Relaxed structures: Si3Ge3N8

Biaxial strain was applied to Si3Ge3N8 in the (001) plane. Positive strain is tensile. Indices refer to the conventional cell of the ordered crystal (Pm). On the hexagonal axes of the simpler crystal in which Si and Ge aren't told apart, (001) is of the type {10-10}. The atoms and the rest of the lattice relaxed, so that the only stress is the imposed one.

Si3Ge3N8 (Pm), -0.75% biaxial strain in the (001) plane, relaxed in PBEsol:
{"group": "Pm", "cell": {"a": 7.757, "b": 2.972, "c": 7.864, "beta": 119.37}, "sites": [["Ge", "1a", 0.1656, 0, 0.7622], ["Ge", "1a", 0.5985, 0, 0.8298], ["Ge", "1b", 0.4083, 0.5, 0.176], ["N", "1a", 0.3307, 0, 0.6591], ["N", "1a", 0.3332, 0, 0.0259], ["N", "1a", 0.6924, 0, 0.6538], ["N", "1a", 0.9733, 0, 0.3056], ["N", "1b", 0.0143, 0.5, 0.6967], ["N", "1b", 0.2963, 0.5, 0.3361], ["N", "1b", 0.6767, 0.5, 0.3376], ["N", "1b", 0.6857, 0.5, 0.9848], ["Si", "1a", 0.2315, 0, 0.408], ["Si", "1b", 0.7601, 0.5, 0.5856], ["Si", "1b", 0.8335, 0.5, 0.2387]]}

Si3Ge3N8 (Pm), -1.5% biaxial strain in the (001) plane, relaxed in PBEsol:
{"group": "Pm", "cell": {"a": 7.698, "b": 2.95, "c": 7.883, "beta": 119.03}, "sites": [["Ge", "1a", 0.1647, 0, 0.7628], ["Ge", "1a", 0.5995, 0, 0.8305], ["Ge", "1b", 0.4074, 0.5, 0.1753], ["N", "1a", 0.3306, 0, 0.0249], ["N", "1a", 0.3315, 0, 0.6607], ["N", "1a", 0.6893, 0, 0.6514], ["N", "1a", 0.9752, 0, 0.3063], ["N", "1b", 0.0121, 0.5, 0.6953], ["N", "1b", 0.2997, 0.5, 0.3391], ["N", "1b", 0.676, 0.5, 0.3362], ["N", "1b", 0.6879, 0.5, 0.9857], ["Si", "1a", 0.2344, 0, 0.4112], ["Si", "1b", 0.7573, 0.5, 0.5824], ["Si", "1b", 0.8346, 0.5, 0.2383]]}

Si3Ge3N8 (Pm), -2.25% biaxial strain in the (001) plane, relaxed in PBEsol:
{"group": "Pm", "cell": {"a": 7.639, "b": 2.927, "c": 7.902, "beta": 118.69}, "sites": [["Ge", "1a", 0.1637, 0, 0.7633], ["Ge", "1a", 0.6006, 0, 0.8311], ["Ge", "1b", 0.4064, 0.5, 0.1746], ["N", "1a", 0.3278, 0, 0.0239], ["N", "1a", 0.3322, 0, 0.6622], ["N", "1a", 0.6862, 0, 0.649], ["N", "1a", 0.9771, 0, 0.3071], ["N", "1b", 0.01, 0.5, 0.6939], ["N", "1b", 0.303, 0.5, 0.3419], ["N", "1b", 0.6753, 0.5, 0.3347], ["N", "1b", 0.6901, 0.5, 0.9866], ["Si", "1a", 0.2373, 0, 0.4144], ["Si", "1b", 0.7544, 0.5, 0.5793], ["Si", "1b", 0.8357, 0.5, 0.2379]]}

Si3Ge3N8 (Pm), -2.25% biaxial strain in the (001) plane, other dimensions held, relaxed in PBEsol:
{"group": "Pm", "cell": {"a": 7.639, "b": 2.927, "c": 7.802, "beta": 119.15}, "sites": [["Ge", "1a", 0.1625, 0, 0.7604], ["Ge", "1a", 0.599, 0, 0.8325], ["Ge", "1b", 0.4081, 0.5, 0.1733], ["N", "1a", 0.3312, 0, 0.6603], ["N", "1a", 0.3332, 0, 0.0225], ["N", "1a", 0.6859, 0, 0.6507], ["N", "1a", 0.9769, 0, 0.3091], ["N", "1b", 0.0101, 0.5, 0.6968], ["N", "1b", 0.2993, 0.5, 0.3364], ["N", "1b", 0.6763, 0.5, 0.3365], ["N", "1b", 0.6902, 0.5, 0.9875], ["Si", "1a", 0.2359, 0, 0.4103], ["Si", "1b", 0.7548, 0.5, 0.5828], ["Si", "1b", 0.8365, 0.5, 0.2408]]}
